Relaxed structures: In3TeSeS2

The Te and Se atoms of In3TeSeS2 were arranged in different patterns on the sites that they share. All patterns used one cell of 14 atoms with 4 of these sites, and the atoms and the lattice relaxed.

In3TeSeS2 (P-1), P-1 order with 80% unlike pairs, relaxed in r2SCAN (VASP):
{"group": "P-1", "cell": {"a": 6.816, "b": 7.893, "c": 7.98, "alpha": 60.45, "beta": 75.48, "gamma": 73.27}, "sites": [["In", "1a", 0, 0, 0], ["In", "1c", 0, 0.5, 0], ["In", "2i", 0.4807, 0.7477, 0.7631], ["In", "2i", 0.4936, 0.2513, 0.7495], ["S", "2i", 0.2637, 0.6293, 0.1095], ["S", "2i", 0.2688, 0.1311, 0.1032], ["Se", "2i", 0.2564, 0.6193, 0.6294], ["Te", "2i", 0.2248, 0.1404, 0.6062]]}

In3TeSeS2 (P-1), P-1 order with 80% unlike pairs, relaxed in PBEsol (VASP):
{"group": "P-1", "cell": {"a": 6.729, "b": 7.825, "c": 7.887, "alpha": 60.43, "beta": 75.7, "gamma": 73.27}, "sites": [["In", "1a", 0, 0, 0], ["In", "1c", 0, 0.5, 0], ["In", "2i", 0.476, 0.7489, 0.7634], ["In", "2i", 0.4897, 0.2514, 0.749], ["S", "2i", 0.2617, 0.6278, 0.1129], ["S", "2i", 0.2676, 0.1311, 0.1048], ["Se", "2i", 0.2496, 0.6218, 0.6261], ["Te", "2i", 0.2182, 0.1435, 0.6009]]}

In3TeSeS2 (P-1), P-1 order with 60% unlike pairs, relaxed in r2SCAN (VASP):
{"group": "P-1", "cell": {"a": 6.835, "b": 7.904, "c": 7.999, "alpha": 60.41, "beta": 75.03, "gamma": 73.28}, "sites": [["In", "2i", 0.0078, 0.5041, 0.2433], ["In", "2i", 0.0137, 0.9984, 0.2404], ["In", "2i", 0.4949, 0.7371, 0.0182], ["S", "2i", 0.2332, 0.1231, 0.8915], ["S", "2i", 0.2353, 0.6181, 0.8932], ["Se", "2i", 0.2447, 0.626, 0.374], ["Te", "2i", 0.2694, 0.1173, 0.3841]]}

In3TeSeS2 (P-1), P-1 order with 60% unlike pairs, relaxed in PBEsol (VASP):
{"group": "P-1", "cell": {"a": 6.756, "b": 7.835, "c": 7.918, "alpha": 60.35, "beta": 75.23, "gamma": 73.24}, "sites": [["In", "2i", 0.0106, 0.5028, 0.2439], ["In", "2i", 0.0174, 0.9979, 0.2401], ["In", "2i", 0.4945, 0.7381, 0.0173], ["S", "2i", 0.2357, 0.1229, 0.8897], ["S", "2i", 0.2361, 0.6191, 0.8916], ["Se", "2i", 0.2493, 0.6232, 0.3779], ["Te", "2i", 0.2758, 0.1134, 0.3882]]}

In3TeSeS2 (P1), relaxed in r2SCAN (VASP):
14
Lattice="-6.5187 1.9672 -0.0157 -0.0064 7.9224 -0.0119 0.963 -3.9664 -6.872" pbc="T T T"
S -0.889 -1.986 -6.172
S -0.892 1.975 -6.178
In -2.59 3.953 -5.25
In -2.587 -0.008 -5.244
Te -4.434 1.972 -4.243
Te -4.438 5.933 -4.249
Se -1.277 -0.004 -2.588
Se -1.28 3.957 -2.594
In -2.912 1.976 -1.705
In -2.916 5.937 -1.711
S -4.706 3.952 -0.783
S -4.709 7.913 -0.789
In 0.017 0.003 -0.143
In 0.014 3.964 -0.149

In3TeSeS2 (P1), relaxed in PBEsol (VASP):
14
Lattice="-6.4363 1.9484 -0.0359 -0.005 7.8513 -0.0121 0.9287 -3.9304 -6.7926" pbc="T T T"
S -0.882 -1.968 -6.093
S -0.885 1.958 -6.099
In -2.598 -0.008 -5.189
In -2.6 3.918 -5.195
Te -4.444 1.956 -4.181
Te -4.447 5.881 -4.188
Se -1.228 -0.006 -2.599
Se -1.23 3.92 -2.606
In -2.856 1.957 -1.698
In -2.858 5.882 -1.704
S -4.646 3.916 -0.804
S -4.649 7.842 -0.81
In 0.014 0.002 -0.133
In 0.011 3.928 -0.139
